NbWAu2 (Pmmm)

This crystal was modelled from NbWIr2 (Pmmm) by replacing Ir by Au.

How was it computed?
Structure relaxed by r2SCAN in our DFT code. Relaxed separately: PBEsol (our DFT code).

Computing times, on virtual CPUs of a shared AMD EPYC server
Method | k-points | One run
r2SCAN (our DFT code) | 15×11×7 | 66 s on 1 CPU
PBEsol (our DFT code) | 15×11×7 | 41 s on 1 CPU
OFR2 (VASP) | 15×11×7 | not given
SCAN (GPAW) | 15×11×7 | not given
HSE06 (our DFT code) | 12×9×6 | 64 s on 4 CPUs
PBEsol+DMFT (w2dynamics) | 14×10×8 | not given
One run is the wall time to compute the 4-atom cell from scratch, at fixed geometry with those k-points, plus any analysis of its bands, orbitals and charges, which differs between methods. DMFT's k-points and times are for primitive cells, which can have fewer atoms, and one run covers its bands and all the iterations of its loop.

The plasma energy is the unscreened one, from the bands' slopes on the Fermi surface, which was sampled on a fine grid of its own, and not on the k-mesh. It is not the plasmon's energy, which is shifted by transitions between bands. Among metals that have been measured, Drude fits to optical data mostly come within 10% of such values for simple and noble metals. They are up to about 40% lower for transition metals and their compounds, and lower still for strongly correlated ones. The mean over directions is a root mean square. Spin-orbit coupling can matter with Au and W: in tests on metals with 5d elements, it lowered the plasma energy by 5% typically and 17% at most. The product ρλ of resistivity and mean free path follows from the Fermi surface alone, which was sampled on a fine grid of its own, and not on the k-mesh. It assumes one mean free path λ for all electrons, and gives neither ρ nor λ by itself. The smaller it is, the less resistivity a thin film's or wire's surfaces add. As a guide to real films it is rough: among metals that have been measured, fits to resistivity against thickness match it for some, and are larger for most, at times tenfold. The mean over directions is a harmonic one. Spin-orbit coupling can matter with Au and W: in tests on W and Pt, it raised ρλ by 10 to 25%.

What does the calculation predict?
Property | Method and value
Formation energy (eV/atom) | r2SCAN gives 0.187, PBEsol gives 0.127
Volume per atom (Å³) | r2SCAN gives 16.77, PBEsol gives 16.43
Drude plasma energy (mean over directions), in eV | r2SCAN gives 6.30, PBEsol gives 6.45
Resistivity times mean free path, ρλ (mean over directions), in 10⁻¹⁶ Ω m² | r2SCAN gives 7.57, PBEsol gives 7.10

It has no band gap in r2SCAN, and the states at the Fermi level are mainly W d and Nb d. It has none in HSE06 either. The machine-learned potential SevenNet-0 has no result, as it relaxes the crystal to another structure. Dynamical mean-field theory (PBEsol+DMFT in w2dynamics; U = 3 eV and J = 0.48 eV on Nb d) describes the paramagnet at 600 K. Such results depend on U and J. The paramagnet is a Fermi liquid. It has a mass enhancement of 1.0 and no large unscreened d moment.

What is known of its stability?
At 0 K, PBEsol in the program VASP finds no imaginary vibration at the zone centre. In r2SCAN it is unstable against its elements.

Where are the atoms?
Orthorhombic, Pmmm (No. 47), with a = 2.784 Å, b = 4.318 Å, c = 5.580 Å
Nb 1a (0, 0, 0)
W 1c (0, 0, 1/2)
Au 2t (1/2, 1/2, 0.254)